Relaxed structures: LaVO4

In LaVO4, one La atom in 8 was replaced by Y or Hf. All runs used one cell of 48 atoms, in which the atoms and the lattice relaxed.

Y substituting for La in LaVO4 (I41/amd), 1 in 8, relaxed in r2SCAN:
{"group": "I-42m", "cell": {"a": 10.501, "c": 13.024}, "sites": [["La", "2a", 0, 0, 0], ["La", "4d", 0, 0.5, 0.25], ["La", "8i", 0.2485, 0.2485, 0.626], ["O", "8i", 0.0875, 0.0875, 0.6608], ["O", "8i", 0.0882, 0.0882, 0.1692], ["O", "8i", 0.1547, 0.1547, 0.458], ["O", "8i", 0.1648, 0.1648, 0.9596], ["O", "16j", 0.0888, 0.4111, 0.0833], ["O", "16j", 0.1593, 0.3365, 0.2932], ["V", "4c", 0, 0.5, 0], ["V", "4e", 0, 0, 0.2538], ["V", "8i", 0.2456, 0.2456, 0.3768], ["Y", "2b", 0, 0, 0.5]]}

Y substituting for La in LaVO4 (I41/amd), 1 in 8, relaxed in PBEsol:
{"group": "I-42m", "cell": {"a": 10.454, "c": 12.916}, "sites": [["La", "2a", 0, 0, 0], ["La", "4d", 0, 0.5, 0.25], ["La", "8i", 0.2486, 0.2486, 0.626], ["O", "8i", 0.0879, 0.0879, 0.66], ["O", "8i", 0.0885, 0.0885, 0.1682], ["O", "8i", 0.1545, 0.1545, 0.4586], ["O", "8i", 0.1643, 0.1643, 0.9604], ["O", "16j", 0.0891, 0.4108, 0.0842], ["O", "16j", 0.1592, 0.3369, 0.2921], ["V", "4c", 0, 0.5, 0], ["V", "4e", 0, 0, 0.2538], ["V", "8i", 0.2458, 0.2458, 0.3766], ["Y", "2b", 0, 0, 0.5]]}

Hf substituting for La in LaVO4 (I41/amd), 1 in 8, relaxed in r2SCAN:
{"group": "I-42m", "cell": {"a": 10.424, "c": 12.98}, "sites": [["Hf", "2b", 0, 0, 0.5], ["La", "2a", 0, 0, 0], ["La", "4d", 0, 0.5, 0.25], ["La", "8i", 0.248, 0.248, 0.6281], ["O", "8i", 0.0854, 0.0854, 0.6514], ["O", "8i", 0.0879, 0.0879, 0.1709], ["O", "8i", 0.1435, 0.1435, 0.4587], ["O", "8i", 0.1694, 0.1694, 0.9611], ["O", "16j", 0.0894, 0.4105, 0.5838], ["O", "16j", 0.1559, 0.3331, 0.2946], ["V", "4c", 0, 0.5, 0], ["V", "4e", 0, 0, 0.2573], ["V", "8i", 0.2392, 0.2392, 0.3789]]}

Hf substituting for La in LaVO4 (I41/amd), 1 in 8, relaxed in PBEsol:
{"group": "I-42m", "cell": {"a": 10.38, "c": 12.874}, "sites": [["Hf", "2b", 0, 0, 0.5], ["La", "2a", 0, 0, 0], ["La", "4d", 0, 0.5, 0.25], ["La", "8i", 0.2482, 0.2482, 0.6279], ["O", "8i", 0.0859, 0.0859, 0.6509], ["O", "8i", 0.0881, 0.0881, 0.1699], ["O", "8i", 0.1438, 0.1438, 0.4587], ["O", "8i", 0.1687, 0.1687, 0.9618], ["O", "16j", 0.0897, 0.4102, 0.5847], ["O", "16j", 0.1561, 0.3338, 0.2934], ["V", "4c", 0, 0.5, 0], ["V", "4e", 0, 0, 0.2572], ["V", "8i", 0.2397, 0.2397, 0.3786]]}
